Relaxed structures: Ca2Ta2O7

In Ca2Ta2O7, one Ca atom in 8 was replaced by Co, Ni or Gd. All runs used one cell of 44 atoms, in which the atoms and the lattice relaxed.

Ca2Ta2O7 (Fd-3m), relaxed in PBEsol:
{"group": "Fd-3m", "origin": 2, "cell": {"a": 10.409}, "sites": [["Ca", "16d", 0, 0, 0.5], ["O", "8b", 0.125, 0.125, 0.625], ["O", "48f", 0.0679, 0.375, 0.375], ["Ta", "16c", 0, 0, 0]]}

Co substituting for Ca in Ca2Ta2O7 (Fd-3m), 1 in 8, spin-polarized, relaxed in PBEsol:
{"group": "P2/m", "cell": {"a": 7.314, "b": 7.37, "c": 10.387, "beta": 90.7}, "sites": [["Ca", "1a", 0, 0, 0], ["Ca", "1f", 0, 0.5, 0.5], ["Ca", "1h", 0.5, 0.5, 0.5], ["Ca", "4o", 0.2632, 0.2529, 0.754], ["Co", "1d", 0.5, 0, 0], ["O", "2m", 0.2367, 0, 0.1879], ["O", "2m", 0.2517, 0, 0.5715], ["O", "2m", 0.2863, 0, 0.8967], ["O", "2n", 0.2447, 0.5, 0.3207], ["O", "2n", 0.2493, 0.5, 0.931], ["O", "2n", 0.2542, 0.5, 0.6297], ["O", "4o", 0.0509, 0.3042, 0.1243], ["O", "4o", 0.0545, 0.1937, 0.3758], ["O", "4o", 0.44, 0.3125, 0.128], ["O", "4o", 0.4428, 0.1935, 0.3754], ["Ta", "1b", 0, 0.5, 0], ["Ta", "1c", 0, 0, 0.5], ["Ta", "1e", 0.5, 0.5, 0], ["Ta", "1g", 0.5, 0, 0.5], ["Ta", "4o", 0.2473, 0.2503, 0.2502]]}

Co substituting for Ca in Ca2Ta2O7 (Fd-3m), 1 in 8, spin-polarized, relaxed in r2SCAN:
{"group": "P2/m", "cell": {"a": 7.333, "b": 7.38, "c": 10.407, "beta": 90.58}, "sites": [["Ca", "1a", 0, 0, 0], ["Ca", "1f", 0, 0.5, 0.5], ["Ca", "1h", 0.5, 0.5, 0.5], ["Ca", "4o", 0.2607, 0.2517, 0.7539], ["Co", "1d", 0.5, 0, 0], ["O", "2m", 0.2394, 0, 0.1868], ["O", "2m", 0.2514, 0, 0.5708], ["O", "2m", 0.2833, 0, 0.8947], ["O", "2n", 0.2456, 0.5, 0.3195], ["O", "2n", 0.2494, 0.5, 0.9319], ["O", "2n", 0.2535, 0.5, 0.6292], ["O", "4o", 0.052, 0.3049, 0.1245], ["O", "4o", 0.0554, 0.1929, 0.3755], ["O", "4o", 0.4402, 0.3116, 0.1273], ["O", "4o", 0.4422, 0.1929, 0.3754], ["Ta", "1b", 0, 0.5, 0], ["Ta", "1c", 0, 0, 0.5], ["Ta", "1e", 0.5, 0.5, 0], ["Ta", "1g", 0.5, 0, 0.5], ["Ta", "4o", 0.2479, 0.2502, 0.25]]}

Co substituting for Ca in Ca2Ta2O7 (Fd-3m), 1 in 8, spin-polarized, relaxed in HSE06:
{"group": "P2/m", "cell": {"a": 7.335, "b": 7.381, "c": 10.408, "beta": 90.56}, "sites": [["Ca", "1a", 0, 0, 0], ["Ca", "1f", 0, 0.5, 0.5], ["Ca", "1h", 0.5, 0.5, 0.5], ["Ca", "4o", 0.2611, 0.2518, 0.7539], ["Co", "1d", 0.5, 0, 0], ["O", "2m", 0.2398, 0, 0.1872], ["O", "2m", 0.2514, 0, 0.57], ["O", "2m", 0.2823, 0, 0.8938], ["O", "2n", 0.2456, 0.5, 0.3187], ["O", "2n", 0.2495, 0.5, 0.9325], ["O", "2n", 0.2535, 0.5, 0.629], ["O", "4o", 0.053, 0.3057, 0.1244], ["O", "4o", 0.0562, 0.1922, 0.3755], ["O", "4o", 0.4397, 0.3122, 0.1273], ["O", "4o", 0.4415, 0.1922, 0.3753], ["Ta", "1b", 0, 0.5, 0], ["Ta", "1c", 0, 0, 0.5], ["Ta", "1e", 0.5, 0.5, 0], ["Ta", "1g", 0.5, 0, 0.5], ["Ta", "4o", 0.2479, 0.2501, 0.25]]}

Ni substituting for Ca in Ca2Ta2O7 (Fd-3m), 1 in 8, spin-polarized, relaxed in PBEsol:
{"group": "P2/m", "cell": {"a": 7.312, "b": 7.371, "c": 10.39, "beta": 90.81}, "sites": [["Ca", "1a", 0, 0, 0], ["Ca", "1f", 0, 0.5, 0.5], ["Ca", "1h", 0.5, 0.5, 0.5], ["Ca", "4o", 0.264, 0.2536, 0.7541], ["Ni", "1d", 0.5, 0, 0], ["O", "2m", 0.2323, 0, 0.1904], ["O", "2m", 0.252, 0, 0.5718], ["O", "2m", 0.2885, 0, 0.8992], ["O", "2n", 0.2439, 0.5, 0.3214], ["O", "2n", 0.2493, 0.5, 0.9307], ["O", "2n", 0.2549, 0.5, 0.6301], ["O", "4o", 0.0504, 0.3042, 0.1242], ["O", "4o", 0.0539, 0.1943, 0.3761], ["O", "4o", 0.439, 0.3128, 0.128], ["O", "4o", 0.4429, 0.1935, 0.3753], ["Ta", "1b", 0, 0.5, 0], ["Ta", "1c", 0, 0, 0.5], ["Ta", "1e", 0.5, 0.5, 0], ["Ta", "1g", 0.5, 0, 0.5], ["Ta", "4o", 0.2466, 0.2504, 0.2505]]}

Ni substituting for Ca in Ca2Ta2O7 (Fd-3m), 1 in 8, spin-polarized, relaxed in r2SCAN:
{"group": "P2/m", "cell": {"a": 7.331, "b": 7.384, "c": 10.412, "beta": 90.73}, "sites": [["Ca", "1a", 0, 0, 0], ["Ca", "1f", 0, 0.5, 0.5], ["Ca", "1h", 0.5, 0.5, 0.5], ["Ca", "4o", 0.2619, 0.2524, 0.7539], ["Ni", "1d", 0.5, 0, 0], ["O", "2m", 0.2339, 0, 0.1901], ["O", "2m", 0.2518, 0, 0.5712], ["O", "2m", 0.2867, 0, 0.8976], ["O", "2n", 0.2445, 0.5, 0.3204], ["O", "2n", 0.2494, 0.5, 0.9315], ["O", "2n", 0.2543, 0.5, 0.6298], ["O", "4o", 0.0513, 0.3048, 0.1243], ["O", "4o", 0.0545, 0.1937, 0.376], ["O", "4o", 0.4388, 0.3123, 0.1275], ["O", "4o", 0.4423, 0.1929, 0.3753], ["Ta", "1b", 0, 0.5, 0], ["Ta", "1c", 0, 0, 0.5], ["Ta", "1e", 0.5, 0.5, 0], ["Ta", "1g", 0.5, 0, 0.5], ["Ta", "4o", 0.2471, 0.2503, 0.2504]]}

Ni substituting for Ca in Ca2Ta2O7 (Fd-3m), 1 in 8, spin-polarized, relaxed in HSE06:
{"group": "P2/m", "cell": {"a": 7.332, "b": 7.385, "c": 10.411, "beta": 90.7}, "sites": [["Ca", "1a", 0, 0, 0], ["Ca", "1f", 0, 0.5, 0.5], ["Ca", "1h", 0.5, 0.5, 0.5], ["Ca", "4o", 0.2624, 0.2526, 0.754], ["Ni", "1d", 0.5, 0, 0], ["O", "2m", 0.2347, 0, 0.19], ["O", "2m", 0.2517, 0, 0.5704], ["O", "2m", 0.2863, 0, 0.8968], ["O", "2n", 0.2446, 0.5, 0.3194], ["O", "2n", 0.2494, 0.5, 0.9322], ["O", "2n", 0.2543, 0.5, 0.6296], ["O", "4o", 0.0522, 0.3056, 0.1243], ["O", "4o", 0.0555, 0.1929, 0.3759], ["O", "4o", 0.4385, 0.3129, 0.1275], ["O", "4o", 0.4416, 0.1922, 0.3753], ["Ta", "1b", 0, 0.5, 0], ["Ta", "1c", 0, 0, 0.5], ["Ta", "1e", 0.5, 0.5, 0], ["Ta", "1g", 0.5, 0, 0.5], ["Ta", "4o", 0.2471, 0.2502, 0.2503]]}

Gd substituting for Ca in Ca2Ta2O7 (Fd-3m), 1 in 8, spin-polarized, relaxed in PBEsol:
{"group": "P2/m", "cell": {"a": 7.366, "b": 7.346, "c": 10.428, "beta": 90.12}, "sites": [["Ca", "1b", 0, 0.5, 0], ["Ca", "1e", 0.5, 0.5, 0], ["Ca", "1g", 0.5, 0, 0.5], ["Ca", "4o", 0.2499, 0.2523, 0.7521], ["Gd", "1c", 0, 0, 0.5], ["O", "2m", 0.2379, 0, 0.33], ["O", "2m", 0.2454, 0, 0.6234], ["O", "2m", 0.2496, 0, 0.9312], ["O", "2n", 0.242, 0.5, 0.189], ["O", "2n", 0.2503, 0.5, 0.5681], ["O", "2n", 0.2509, 0.5, 0.8765], ["O", "4o", 0.0529, 0.3014, 0.3777], ["O", "4o", 0.0567, 0.193, 0.1252], ["O", "4o", 0.4423, 0.1915, 0.1274], ["O", "4o", 0.444, 0.3052, 0.3754], ["Ta", "1a", 0, 0, 0], ["Ta", "1d", 0.5, 0, 0], ["Ta", "1f", 0, 0.5, 0.5], ["Ta", "1h", 0.5, 0.5, 0.5], ["Ta", "4o", 0.2511, 0.2483, 0.2498]]}

Gd substituting for Ca in Ca2Ta2O7 (Fd-3m), 1 in 8, spin-polarized, relaxed in r2SCAN:
{"group": "P2/m", "cell": {"a": 7.383, "b": 7.371, "c": 10.451, "beta": 90.1}, "sites": [["Ca", "1b", 0, 0.5, 0], ["Ca", "1e", 0.5, 0.5, 0], ["Ca", "1g", 0.5, 0, 0.5], ["Ca", "4o", 0.2504, 0.2523, 0.7524], ["Gd", "1c", 0, 0, 0.5], ["O", "2m", 0.2386, 0, 0.3278], ["O", "2m", 0.2453, 0, 0.6232], ["O", "2m", 0.2496, 0, 0.9319], ["O", "2n", 0.2431, 0.5, 0.1876], ["O", "2n", 0.2503, 0.5, 0.5678], ["O", "2n", 0.2508, 0.5, 0.8763], ["O", "4o", 0.0539, 0.3022, 0.3777], ["O", "4o", 0.0569, 0.1924, 0.1253], ["O", "4o", 0.4418, 0.1917, 0.1278], ["O", "4o", 0.4432, 0.3059, 0.3755], ["Ta", "1a", 0, 0, 0], ["Ta", "1d", 0.5, 0, 0], ["Ta", "1f", 0, 0.5, 0.5], ["Ta", "1h", 0.5, 0.5, 0.5], ["Ta", "4o", 0.2513, 0.249, 0.2493]]}
